Crystal record: W4Se6TeS (P1)

W4Se6TeS was built from Mo2Se3Te (Pm) by rearranging the Se and Te atoms into a pattern of space group P-1, then replacing 50% of the Te by S in an ordered pattern, then replacing Mo by W.

Structure relaxed by r2SCAN+D3(BJ) in our DFT code. Relaxed separately: rVV10 (our DFT code) and the hybrid HSE06+D3(BJ) (our DFT code).

Computing times, on virtual CPUs of a shared AMD EPYC server
Method | k-points | One run
r2SCAN+D3(BJ) (our DFT code) | 6×6×5 | 2.7 min on 2 CPUs
r2SCAN+D3(BJ) (VASP) | 6×6×5 | not given
rVV10 (our DFT code) | 6×6×5 | 1.9 min on 2 CPUs
mBEEF (VASP) | 6×6×5 | not given
r2SCAN+D3(BJ)-ATM (our DFT code) | 6×6×5 | 2.8 min on 6 CPUs
HSE06+D3(BJ) (our DFT code) | 6×6×5 | 2.3 min on 8 CPUs
One run is the wall time to compute the 12-atom cell from scratch, at fixed geometry with those k-points, plus any analysis of its bands, orbitals and charges, which differs between methods.

The formation energy's elemental references include the S8 molecule. HSE06+D3(BJ) (our DFT code): In tests on layered crystals, this functional made a layer's own lattice about 1% too small, and put the layers about 3% too close. HSE06+D3(BJ) tends to make a metal's bands too wide and its moments too large, so a GGA is often nearer to measurement. The density of states is a broadened average over interpolated bands, and can be 20% or more from the value at the Fermi level itself.

The crystal is triclinic, P1 (No. 1), with a = 6.588 Å, b = 6.792 Å, c = 7.470 Å, α = 78.2°, β = 64.0°, γ = 61.0°. Its sites are Se (0.714, 0.276, 0.298), (0.214, 0.274, 0.299), (0.327, 0.095, 0.745), (0.833, 0.095, 0.742), (0.258, 0.764, 0.224), (0.294, 0.607, 0.807); S (0.768, 0.765, 0.198); W (0.997, 0.991, 0.010), (0.500, 0.996, 0.008), (0.548, 0.369, 0.033), (0.049, 0.374, 0.032); Te (0.807, 0.608, 0.773).

Property | Method and value
Formation energy (eV/atom) | r2SCAN+D3(BJ) gives −0.492, rVV10 gives −0.363, HSE06+D3(BJ) gives −0.475
Volume per atom (Å³) | r2SCAN+D3(BJ) gives 21.90, rVV10 gives 22.66, HSE06+D3(BJ) gives 20.15
Density of states within 0.4 eV of E_F (states/eV per atom) | r2SCAN+D3(BJ) gives 0.21, rVV10 gives 0.28

It has no band gap in r2SCAN+D3(BJ), and the states at the Fermi level are mainly W d and Se p. The tight-binding model GFN1-xTB has no result, as it relaxes the parent to another structure.